Relaxed structures: Cd3Zn3S5Se

In Cd3Zn3S5Se, every Zn atom was replaced by Be or Mg. Each began in the structure of Cd3Zn3S5Se, and the atoms and the lattice relaxed within its symmetry.

Cd3Zn3S5Se (P3m1), relaxed in PBEsol (VASP):
{"group": "P3m1", "cell": {"a": 3.977, "c": 19.681}, "sites": [["Cd", "1a", 0, 0, 0.509], ["Cd", "1a", 0, 0, 0.9903], ["Cd", "1b", "1/3", "2/3", 0.1673], ["S", "1a", 0, 0, 0.1177], ["S", "1a", 0, 0, 0.6369], ["S", "1b", "1/3", "2/3", 0.9413], ["S", "1c", "2/3", "1/3", 0.4597], ["S", "1c", "2/3", "1/3", 0.7895], ["Se", "1b", "1/3", "2/3", 0.3004], ["Zn", "1b", "1/3", "2/3", 0.8238], ["Zn", "1c", "2/3", "1/3", 0.3425], ["Zn", "1c", "2/3", "1/3", 0.6716]]}

Cd3Mg3S5Se (P3m1), relaxed in PBEsol (VASP):
{"group": "P3m1", "cell": {"a": 4.1, "c": 19.963}, "sites": [["Cd", "1a", 0, 0, 0.5062], ["Cd", "1a", 0, 0, 0.9935], ["Cd", "1b", "1/3", "2/3", 0.1631], ["Mg", "1b", "1/3", "2/3", 0.8278], ["Mg", "1c", "2/3", "1/3", 0.3401], ["Mg", "1c", "2/3", "1/3", 0.6683], ["S", "1a", 0, 0, 0.1199], ["S", "1a", 0, 0, 0.6326], ["S", "1b", "1/3", "2/3", 0.9502], ["S", "1c", "2/3", "1/3", 0.4625], ["S", "1c", "2/3", "1/3", 0.7909], ["Se", "1b", "1/3", "2/3", 0.2949]]}
